Relaxed structures: HfTiO4

In HfTiO4, every Ti atom was replaced by Zr, Nb, Sn or W. Each began in the structure of HfTiO4, and the atoms and the lattice relaxed within its symmetry.

HfZrO4 (C2/m), relaxed in PBE:
{"group": "C2/m", "cell": {"a": 11.434, "b": 4.025, "c": 8.051, "beta": 110.61}, "sites": [["Hf", "4i", 0.1252, 0, 0.4377], ["O", "4i", 0.0758, 0, 0.6623], ["O", "4i", 0.0771, 0, 0.1642], ["O", "4i", 0.1734, 0.5, 0.9617], ["O", "4i", 0.1737, 0.5, 0.4618], ["Zr", "4i", 0.1248, 0, 0.9373]]}

HfSnO4 (C2/m), held on the lattice of HfTiO4, relaxed in PBE:
{"group": "C2/m", "cell": {"a": 10.988, "b": 3.958, "c": 7.723, "beta": 110.43}, "sites": [["Hf", "4i", 0.1281, 0, 0.4406], ["O", "4i", 0.0782, 0, 0.6651], ["O", "4i", 0.0785, 0, 0.1645], ["O", "4i", 0.1703, 0.5, 0.4647], ["O", "4i", 0.1713, 0.5, 0.9596], ["Sn", "4i", 0.1264, 0, 0.9389]]}
